Tetragonal ZrHf4N5 from first principles

ZrHf4N5 was derived from ZrTi4N5 (I4/m; itself made from TiN by substitution) by replacing Ti by Hf.

The geometry is from r2SCAN (VASP, 520 eV cutoff) under symmetry constraints. Values from the machine-learned potential MACE-MPA-0 follow a separate relaxation.

Computing times, on virtual CPUs of a shared server
Method | k-points | One run
r2SCAN (VASP) | 9×9×9 | not given
r2SCAN (GPAW) | 9×9×9 | 16 min on 8 CPUs
MACE-MPA-0 | n/a | under 1 s on 1 CPU
One run is the wall time to compute the 10-atom cell from scratch, at fixed geometry with those k-points, plus any analysis of its bands, orbitals and charges, which differs between methods.

In a related crystal, the density of states at E_F still moved on a denser k-mesh. The density of states is a broadened average over interpolated bands, and can be 20% or more from the value at the Fermi level itself.

Property | r2SCAN | MACE-MPA-0
Formation energy (eV/atom) | −1.990 | −1.805
Volume per atom (Å³) | 11.60 | 11.77
Bulk modulus (GPa) | n/a | 275
Density of states at E_F (states/eV per atom) | 0.30 | n/a

It has no band gap in r2SCAN, and the states at the Fermi level are mainly Hf d and Zr d.

At 0 K, MACE-MPA-0 finds no imaginary vibration in a supercell of 80 atoms.

The crystal is tetragonal (I4/m). Its primitive cell in POSCAR format:
ZrHf4N5
1.0
3.5783 -3.5783 -2.2647
-3.5783 3.5783 -2.2647
3.5783 3.5783 2.2647
N Hf Zr
5 4 1
Direct
0.1017 0.3065 0.4082
0.8983 0.6935 0.5918
0.6935 0.1017 0.7952
0.5 0.5 0
0.3065 0.8983 0.2048
0.1998 0.6026 0.8023
0.8002 0.3974 0.1977
0.6026 0.8002 0.4028
0.3974 0.1998 0.5972
0 0 0